Relaxed structures: NaZr2AsTe2

In NaZr2AsTe2, every As atom was replaced by P, Sb or Bi. Each began in the structure of NaZr2AsTe2, and the atoms and the lattice relaxed within its symmetry.

NaZr2AsTe2 (R-3m), relaxed in BEEF-vdW (VASP):
{"group": "R-3m", "cell": {"a": 4.039, "c": 32.664}, "sites": [["As", "3b", 0, 0, 0.5], ["Na", "3a", 0, 0, 0], ["Te", "6c", 0, 0, 0.2665], ["Zr", "6c", 0, 0, 0.124]]}

NaZr2AsTe2 (R-3m), relaxed in HISS (our DFT code):
{"group": "R-3m", "cell": {"a": 3.994, "c": 32.49}, "sites": [["As", "3b", 0, 0, 0.5], ["Na", "3a", 0, 0, 0], ["Te", "6c", 0, 0, 0.2659], ["Zr", "6c", 0, 0, 0.1241]]}

NaZr2AsTe2 (R-3m), relaxed in LDA (CP2K):
{"group": "R-3m", "cell": {"a": 3.941, "c": 31.984}, "sites": [["As", "3b", 0, 0, 0.5], ["Na", "3a", 0, 0, 0], ["Te", "6c", 0, 0, 0.267], ["Zr", "6c", 0, 0, 0.1238]]}

NaZr2PTe2 (R-3m), relaxed in PBEsol (our DFT code):
{"group": "R-3m", "cell": {"a": 3.877, "c": 32.564}, "sites": [["Na", "3a", 0, 0, 0], ["P", "3b", 0, 0, 0.5], ["Te", "6c", 0, 0, 0.2654], ["Zr", "6c", 0, 0, 0.126]]}

NaZr2PTe2 (R-3m), relaxed in BEEF-vdW (VASP):
{"group": "R-3m", "cell": {"a": 3.951, "c": 32.75}, "sites": [["Na", "3a", 0, 0, 0], ["P", "3b", 0, 0, 0.5], ["Te", "6c", 0, 0, 0.2656], ["Zr", "6c", 0, 0, 0.1263]]}

NaZr2PTe2 (R-3m), relaxed in HSE06 (our DFT code):
{"group": "R-3m", "cell": {"a": 3.916, "c": 32.57}, "sites": [["Na", "3a", 0, 0, 0], ["P", "3b", 0, 0, 0.5], ["Te", "6c", 0, 0, 0.2653], ["Zr", "6c", 0, 0, 0.126]]}

NaZr2PTe2 (R-3m), relaxed in LDA (CP2K):
{"group": "R-3m", "cell": {"a": 3.861, "c": 32.068}, "sites": [["Na", "3a", 0, 0, 0], ["P", "3b", 0, 0, 0.5], ["Te", "6c", 0, 0, 0.2661], ["Zr", "6c", 0, 0, 0.1258]]}

NaZr2SbTe2 (R-3m), relaxed in PBEsol (our DFT code):
{"group": "R-3m", "cell": {"a": 4.1, "c": 32.698}, "sites": [["Na", "3a", 0, 0, 0], ["Sb", "3b", 0, 0, 0.5], ["Te", "6c", 0, 0, 0.2685], ["Zr", "6c", 0, 0, 0.1189]]}

NaZr2SbTe2 (R-3m), relaxed in BEEF-vdW (VASP):
{"group": "R-3m", "cell": {"a": 4.184, "c": 32.912}, "sites": [["Na", "3a", 0, 0, 0], ["Sb", "3b", 0, 0, 0.5], ["Te", "6c", 0, 0, 0.2687], ["Zr", "6c", 0, 0, 0.119]]}

NaZr2SbTe2 (R-3m), relaxed in HSE06 (our DFT code):
{"group": "R-3m", "cell": {"a": 4.139, "c": 32.774}, "sites": [["Na", "3a", 0, 0, 0], ["Sb", "3b", 0, 0, 0.5], ["Te", "6c", 0, 0, 0.2681], ["Zr", "6c", 0, 0, 0.1191]]}

NaZr2SbTe2 (R-3m), relaxed in LDA (CP2K):
{"group": "R-3m", "cell": {"a": 4.08, "c": 32.213}, "sites": [["Na", "3a", 0, 0, 0], ["Sb", "3b", 0, 0, 0.5], ["Te", "6c", 0, 0, 0.2692], ["Zr", "6c", 0, 0, 0.1187]]}

NaZr2BiTe2 (R-3m), relaxed in PBEsol (our DFT code):
{"group": "R-3m", "cell": {"a": 4.149, "c": 32.847}, "sites": [["Bi", "3b", 0, 0, 0.5], ["Na", "3a", 0, 0, 0], ["Te", "6c", 0, 0, 0.2693], ["Zr", "6c", 0, 0, 0.1166]]}

NaZr2BiTe2 (R-3m), relaxed in BEEF-vdW (VASP):
{"group": "R-3m", "cell": {"a": 4.238, "c": 33.115}, "sites": [["Bi", "3b", 0, 0, 0.5], ["Na", "3a", 0, 0, 0], ["Te", "6c", 0, 0, 0.2696], ["Zr", "6c", 0, 0, 0.1165]]}

NaZr2BiTe2 (R-3m), relaxed in HISS (our DFT code):
{"group": "R-3m", "cell": {"a": 4.186, "c": 32.914}, "sites": [["Bi", "3b", 0, 0, 0.5], ["Na", "3a", 0, 0, 0], ["Te", "6c", 0, 0, 0.2685], ["Zr", "6c", 0, 0, 0.1172]]}

NaZr2BiTe2 (R-3m), relaxed in HSE06 (our DFT code):
{"group": "R-3m", "cell": {"a": 4.188, "c": 32.916}, "sites": [["Bi", "3b", 0, 0, 0.5], ["Na", "3a", 0, 0, 0], ["Te", "6c", 0, 0, 0.2688], ["Zr", "6c", 0, 0, 0.117]]}

NaZr2BiTe2 (R-3m), relaxed in LDA (CP2K):
{"group": "R-3m", "cell": {"a": 4.126, "c": 32.362}, "sites": [["Bi", "3b", 0, 0, 0.5], ["Na", "3a", 0, 0, 0], ["Te", "6c", 0, 0, 0.27], ["Zr", "6c", 0, 0, 0.1166]]}

NaZr2PTe2 (R-3m), held on the lattice of NaZr2AsTe2, relaxed in r2SCAN (our DFT code):
{"group": "R-3m", "cell": {"a": 4.023, "c": 32.463}, "sites": [["Na", "3a", 0, 0, 0], ["P", "3b", 0, 0, 0.5], ["Te", "6c", 0, 0, 0.265], ["Zr", "6c", 0, 0, 0.1261]]}

NaZr2PTe2 (R-3m), held on the lattice of NaZr2AsTe2, relaxed in PBEsol (our DFT code):
{"group": "R-3m", "cell": {"a": 3.958, "c": 32.478}, "sites": [["Na", "3a", 0, 0, 0], ["P", "3b", 0, 0, 0.5], ["Te", "6c", 0, 0, 0.2645], ["Zr", "6c", 0, 0, 0.1265]]}

NaZr2PTe2 (R-3m), held on the lattice of NaZr2AsTe2, relaxed in BEEF-vdW (VASP):
{"group": "R-3m", "cell": {"a": 4.039, "c": 32.664}, "sites": [["Na", "3a", 0, 0, 0], ["P", "3b", 0, 0, 0.5], ["Te", "6c", 0, 0, 0.2646], ["Zr", "6c", 0, 0, 0.1268]]}

NaZr2PTe2 (R-3m), held on the lattice of NaZr2AsTe2, relaxed in HSE06 (our DFT code):
{"group": "R-3m", "cell": {"a": 3.995, "c": 32.513}, "sites": [["Na", "3a", 0, 0, 0], ["P", "3b", 0, 0, 0.5], ["Te", "6c", 0, 0, 0.2644], ["Zr", "6c", 0, 0, 0.1264]]}

NaZr2PTe2 (R-3m), held on the lattice of NaZr2AsTe2, relaxed in LDA (CP2K):
{"group": "R-3m", "cell": {"a": 3.941, "c": 31.989}, "sites": [["Na", "3a", 0, 0, 0], ["P", "3b", 0, 0, 0.5], ["Te", "6c", 0, 0, 0.2652], ["Zr", "6c", 0, 0, 0.1263]]}
